Relaxed structures: AuAg3In

In AuAg3In, one In atom in 7 was replaced by Mg, Zn or Pb. All runs used one cell of 35 atoms, in which the atoms and the lattice relaxed.

AuAg3In (R3m), relaxed in r2SCAN:
{"group": "R3m", "cell": {"a": 3.029, "c": 35.102}, "sites": [["Ag", "3a", 0, 0, 0.1992], ["Ag", "3a", 0, 0, 0.4026], ["Ag", "3a", 0, 0, 0.5971], ["Au", "3a", 0, 0, 0.8009], ["In", "3a", 0, 0, 0.0001]]}

AuAg3In (R3m), relaxed in PBEsol:
{"group": "R3m", "cell": {"a": 2.986, "c": 34.776}, "sites": [["Ag", "3a", 0, 0, 0.4026], ["Ag", "3a", 0, 0, 0.5976], ["Ag", "3a", 0, 0, 0.8007], ["Au", "3a", 0, 0, 0.1991], ["In", "3a", 0, 0, 0]]}

AuAg3In (R3m), relaxed in r2SCAN+rVV10:
{"group": "R3m", "cell": {"a": 3.003, "c": 34.945}, "sites": [["Ag", "3a", 0, 0, 0.4027], ["Ag", "3a", 0, 0, 0.5975], ["Ag", "3a", 0, 0, 0.8007], ["Au", "3a", 0, 0, 0.1991], ["In", "3a", 0, 0, 0]]}

Mg substituting for In in AuAg3In (R3m), 1 in 7, relaxed in r2SCAN:
{"group": "R3", "cell": {"a": 7.941, "c": 35.36}, "sites": [["Ag", "3a", 0, 0, 0.1994], ["Ag", "3a", 0, 0, 0.4023], ["Ag", "3a", 0, 0, 0.5972], ["Ag", "9b", 0.0469, 0.2353, 0.0688], ["Ag", "9b", 0.0471, 0.2376, 0.8659], ["Ag", "9b", 0.0475, 0.2384, 0.2639], ["Ag", "9b", 0.1425, 0.714, 0.4025], ["Ag", "9b", 0.1429, 0.7145, 0.1994], ["Ag", "9b", 0.1448, 0.7133, 0.5977], ["Au", "3a", 0, 0, 0.8008], ["Au", "9b", 0.0478, 0.2377, 0.4675], ["Au", "9b", 0.143, 0.7142, 0.8009], ["In", "9b", 0.0524, 0.2428, 0.6667], ["In", "9b", 0.1428, 0.719, 0], ["Mg", "3a", 0, 0, 0.0002]]}

Mg substituting for In in AuAg3In (R3m), 1 in 7, relaxed in PBEsol:
{"group": "R3", "cell": {"a": 7.838, "c": 35.01}, "sites": [["Ag", "3a", 0, 0, 0.1995], ["Ag", "3a", 0, 0, 0.4022], ["Ag", "3a", 0, 0, 0.5975], ["Ag", "9b", 0.0469, 0.2358, 0.0686], ["Ag", "9b", 0.0473, 0.2376, 0.866], ["Ag", "9b", 0.0474, 0.2383, 0.2642], ["Ag", "9b", 0.1425, 0.714, 0.4022], ["Ag", "9b", 0.143, 0.7146, 0.1994], ["Ag", "9b", 0.1443, 0.7133, 0.5979], ["Au", "3a", 0, 0, 0.8008], ["Au", "9b", 0.0481, 0.2382, 0.4675], ["Au", "9b", 0.1431, 0.7142, 0.8009], ["In", "9b", 0.0522, 0.2425, 0.6666], ["In", "9b", 0.143, 0.7188, 0.0001], ["Mg", "3a", 0, 0, 0.0001]]}

Mg substituting for In in AuAg3In (R3m), 1 in 7, relaxed in r2SCAN+rVV10:
{"group": "R3", "cell": {"a": 7.876, "c": 35.204}, "sites": [["Ag", "3a", 0, 0, 0.4026], ["Ag", "3a", 0, 0, 0.5978], ["Ag", "3a", 0, 0, 0.8005], ["Ag", "9b", 0.0467, 0.8111, 0.0689], ["Ag", "9b", 0.0473, 0.8092, 0.2643], ["Ag", "9b", 0.0479, 0.8096, 0.4672], ["Ag", "9b", 0.1425, 0.4283, 0.4027], ["Ag", "9b", 0.143, 0.4291, 0.8006], ["Ag", "9b", 0.1446, 0.4311, 0.598], ["Au", "3a", 0, 0, 0.1992], ["Au", "9b", 0.0475, 0.8097, 0.8658], ["Au", "9b", 0.1434, 0.4287, 0.1992], ["In", "9b", 0.0523, 0.8096, 0.6666], ["In", "9b", 0.1429, 0.424, 0], ["Mg", "3a", 0, 0, 0.9999]]}

Zn substituting for In in AuAg3In (R3m), 1 in 7, relaxed in r2SCAN:
{"group": "R3", "cell": {"a": 7.918, "c": 35.324}, "sites": [["Ag", "3a", 0, 0, 0.4023], ["Ag", "3a", 0, 0, 0.598], ["Ag", "3a", 0, 0, 0.8008], ["Ag", "9b", 0.0456, 0.8081, 0.4671], ["Ag", "9b", 0.0466, 0.8131, 0.0684], ["Ag", "9b", 0.0496, 0.811, 0.2644], ["Ag", "9b", 0.1428, 0.4285, 0.8005], ["Ag", "9b", 0.1442, 0.4281, 0.4026], ["Ag", "9b", 0.1464, 0.4329, 0.5985], ["Au", "3a", 0, 0, 0.1991], ["Au", "9b", 0.0478, 0.8092, 0.866], ["Au", "9b", 0.1412, 0.4295, 0.1993], ["In", "9b", 0.055, 0.8093, 0.6667], ["In", "9b", 0.1426, 0.4209, 0.9999], ["Zn", "3a", 0, 0, 0.9996]]}

Zn substituting for In in AuAg3In (R3m), 1 in 7, relaxed in PBEsol:
{"group": "R3", "cell": {"a": 7.815, "c": 34.98}, "sites": [["Ag", "3a", 0, 0, 0.402], ["Ag", "3a", 0, 0, 0.5983], ["Ag", "3a", 0, 0, 0.8007], ["Ag", "9b", 0.0459, 0.8084, 0.4671], ["Ag", "9b", 0.0468, 0.8129, 0.0682], ["Ag", "9b", 0.0494, 0.8109, 0.2646], ["Ag", "9b", 0.1428, 0.4285, 0.8004], ["Ag", "9b", 0.1441, 0.4282, 0.4024], ["Ag", "9b", 0.1461, 0.4326, 0.5987], ["Au", "3a", 0, 0, 0.1991], ["Au", "9b", 0.0476, 0.8092, 0.866], ["Au", "9b", 0.1415, 0.4292, 0.1993], ["In", "9b", 0.0544, 0.8089, 0.6668], ["In", "9b", 0.1422, 0.4211, 0], ["Zn", "3a", 0, 0, 0.9999]]}

Zn substituting for In in AuAg3In (R3m), 1 in 7, relaxed in r2SCAN+rVV10:
{"group": "R3", "cell": {"a": 7.853, "c": 35.159}, "sites": [["Ag", "3a", 0, 0, 0.1993], ["Ag", "3a", 0, 0, 0.4019], ["Ag", "3a", 0, 0, 0.5977], ["Ag", "9b", 0.0468, 0.2339, 0.0681], ["Ag", "9b", 0.0475, 0.2382, 0.8663], ["Ag", "9b", 0.0493, 0.2384, 0.2642], ["Ag", "9b", 0.1415, 0.7125, 0.1996], ["Ag", "9b", 0.1443, 0.716, 0.4021], ["Ag", "9b", 0.1462, 0.7134, 0.5983], ["Au", "3a", 0, 0, 0.8009], ["Au", "9b", 0.0455, 0.2374, 0.4673], ["Au", "9b", 0.1426, 0.7144, 0.8007], ["In", "9b", 0.0548, 0.2456, 0.6667], ["In", "9b", 0.1426, 0.7216, 0], ["Zn", "3a", 0, 0, 0.0003]]}

Pb substituting for In in AuAg3In (R3m), 1 in 7, relaxed in r2SCAN:
{"group": "R3", "cell": {"a": 8.064, "c": 35.086}, "sites": [["Ag", "3a", 0, 0, 0.4035], ["Ag", "3a", 0, 0, 0.5971], ["Ag", "3a", 0, 0, 0.8002], ["Ag", "9b", 0.0407, 0.8044, 0.2642], ["Ag", "9b", 0.0485, 0.8037, 0.071], ["Ag", "9b", 0.0565, 0.815, 0.4679], ["Ag", "9b", 0.1351, 0.4178, 0.5957], ["Ag", "9b", 0.1379, 0.4291, 0.4028], ["Ag", "9b", 0.144, 0.4303, 0.8012], ["Au", "3a", 0, 0, 0.1995], ["Au", "9b", 0.05, 0.8151, 0.8655], ["Au", "9b", 0.1541, 0.4259, 0.1987], ["In", "9b", 0.044, 0.8089, 0.6666], ["In", "9b", 0.1421, 0.4317, 0.0001], ["Pb", "3a", 0, 0, 0.9992]]}

Pb substituting for In in AuAg3In (R3m), 1 in 7, relaxed in PBEsol:
{"group": "R3", "cell": {"a": 7.947, "c": 34.779}, "sites": [["Ag", "3a", 0, 0, 0.4032], ["Ag", "3a", 0, 0, 0.5972], ["Ag", "3a", 0, 0, 0.8004], ["Ag", "9b", 0.0426, 0.8057, 0.2643], ["Ag", "9b", 0.0486, 0.8044, 0.0706], ["Ag", "9b", 0.0537, 0.8135, 0.4677], ["Ag", "9b", 0.137, 0.4209, 0.5962], ["Ag", "9b", 0.1391, 0.4294, 0.4026], ["Ag", "9b", 0.144, 0.4298, 0.801], ["Au", "3a", 0, 0, 0.1993], ["Au", "9b", 0.0484, 0.8122, 0.8655], ["Au", "9b", 0.149, 0.4266, 0.1987], ["In", "9b", 0.044, 0.8091, 0.6666], ["In", "9b", 0.1424, 0.4318, 0.0001], ["Pb", "3a", 0, 0, 0.9997]]}

Pb substituting for In in AuAg3In (R3m), 1 in 7, relaxed in r2SCAN+rVV10:
{"group": "R3", "cell": {"a": 7.993, "c": 34.932}, "sites": [["Ag", "3a", 0, 0, 0.4032], ["Ag", "3a", 0, 0, 0.5972], ["Ag", "3a", 0, 0, 0.8003], ["Ag", "9b", 0.0421, 0.8053, 0.2643], ["Ag", "9b", 0.0487, 0.8044, 0.0707], ["Ag", "9b", 0.0545, 0.814, 0.4677], ["Ag", "9b", 0.1362, 0.4201, 0.596], ["Ag", "9b", 0.1388, 0.4294, 0.4027], ["Ag", "9b", 0.144, 0.4299, 0.8011], ["Au", "3a", 0, 0, 0.1994], ["Au", "9b", 0.0486, 0.8128, 0.8655], ["Au", "9b", 0.1506, 0.4264, 0.1987], ["In", "9b", 0.044, 0.809, 0.6666], ["In", "9b", 0.1422, 0.4318, 0.0001], ["Pb", "3a", 0, 0, 0.9995]]}
